Relaxed structures: EuAgBi

Biaxial strain was applied to EuAgBi in the (0001) plane. Positive strain is tensile. The atoms and the rest of the lattice relaxed, so that the only stress is the imposed one.

EuAgBi (P63/mmc), spin-polarized, unstable to distortion according to a learned potential, relaxed in PBEsol (VASP):
{"group": "P6_3/mmc", "cell": {"a": 4.861, "c": 7.768}, "sites": [["Ag", "2d", "1/3", "2/3", 0.75], ["Bi", "2c", "1/3", "2/3", 0.25], ["Eu", "2a", 0, 0, 0]]}

EuAgBi (P63/mmc), +1% biaxial strain in the (0001) plane, spin-polarized, relaxed in PBEsol (VASP):
{"group": "P6_3/mmc", "cell": {"a": 4.91, "c": 7.659}, "sites": [["Ag", "2d", "1/3", "2/3", 0.75], ["Bi", "2c", "1/3", "2/3", 0.25], ["Eu", "2a", 0, 0, 0]]}

EuAgBi (P63/mmc), +2% biaxial strain in the (0001) plane, spin-polarized, relaxed in PBEsol (VASP):
{"group": "P6_3/mmc", "cell": {"a": 4.959, "c": 7.552}, "sites": [["Ag", "2d", "1/3", "2/3", 0.75], ["Bi", "2c", "1/3", "2/3", 0.25], ["Eu", "2a", 0, 0, 0]]}

EuAgBi (P63/mmc), +3% biaxial strain in the (0001) plane, spin-polarized, relaxed in PBEsol (VASP):
{"group": "P6_3/mmc", "cell": {"a": 5.007, "c": 7.443}, "sites": [["Ag", "2d", "1/3", "2/3", 0.75], ["Bi", "2c", "1/3", "2/3", 0.25], ["Eu", "2a", 0, 0, 0]]}

EuAgBi (P63/mmc), +3% biaxial strain in the (0001) plane, other dimensions held, spin-polarized, relaxed in PBEsol (VASP):
{"group": "P6_3/mmc", "cell": {"a": 5.007, "c": 7.767}, "sites": [["Ag", "2d", "1/3", "2/3", 0.75], ["Bi", "2c", "1/3", "2/3", 0.25], ["Eu", "2a", 0, 0, 0]]}
